Computed properties of Li4AgF5 (R-3m)

The starting structure is that of LiF (Fm-3m), with 1/5 of the Li replaced by Ag in one ordered arrangement.

We optimised the atoms and lattice with plane-wave PBE in VASP, keeping the symmetry. We then ran r2SCAN (VASP) on the result. For comparison we relaxed it with the machine-learned potential PET-MAD-S 1.6.

Computing times, on virtual CPUs of a shared server
Method | k-points | One run
PBE (VASP) | 10×10×10 | 4.4 min on 1 CPU
r2SCAN (VASP) | 10×10×10 | 9.1 min on 2 CPUs
PET-MAD-S 1.6 | n/a | 5.6 s on 1 CPU
One run is the wall time to compute the 10-atom cell from scratch, at fixed geometry with those k-points, plus any analysis of its bands, orbitals and charges, which differs between methods.

data_Li4AgF5
_symmetry_space_group_name_H-M 'R-3m'
_symmetry_Int_Tables_number 166
_cell_length_a 2.929
_cell_length_b 2.929
_cell_length_c 38.762
_cell_angle_alpha 90
_cell_angle_beta 90
_cell_angle_gamma 120
loop_
_atom_site_label
_atom_site_fract_x
_atom_site_fract_y
_atom_site_fract_z
Li1 0 0 0.1967
Li2 0 0 0.4098
F1 0 0 0.1067
F2 0 0 0.2857
F3 0 0 0.5
Ag1 0 0 0

Li has 6 F at 2.03 to 2.06 Å; Ag has 6 F at 2.51 Å.

Property | Method and value
Band gap (eV) | PBE gives 2.22, r2SCAN gives 2.63
Formation energy (eV/atom) | PBE gives −2.549, PET-MAD-S 1.6 gives −2.772
Volume per atom (Å³) | PBE gives 9.60, PET-MAD-S 1.6 gives 9.21
Bulk modulus (GPa) | PET-MAD-S 1.6 gives 74
Harmonic-mean electron mass (m_e) | PBE gives 1.634

In PBE the gap is indirect; the valence edge is mainly Ag d and F p; the conduction edge is mainly Ag s and F p.

At 0 K, PET-MAD-S 1.6 finds no imaginary vibration in a supercell of 40 atoms.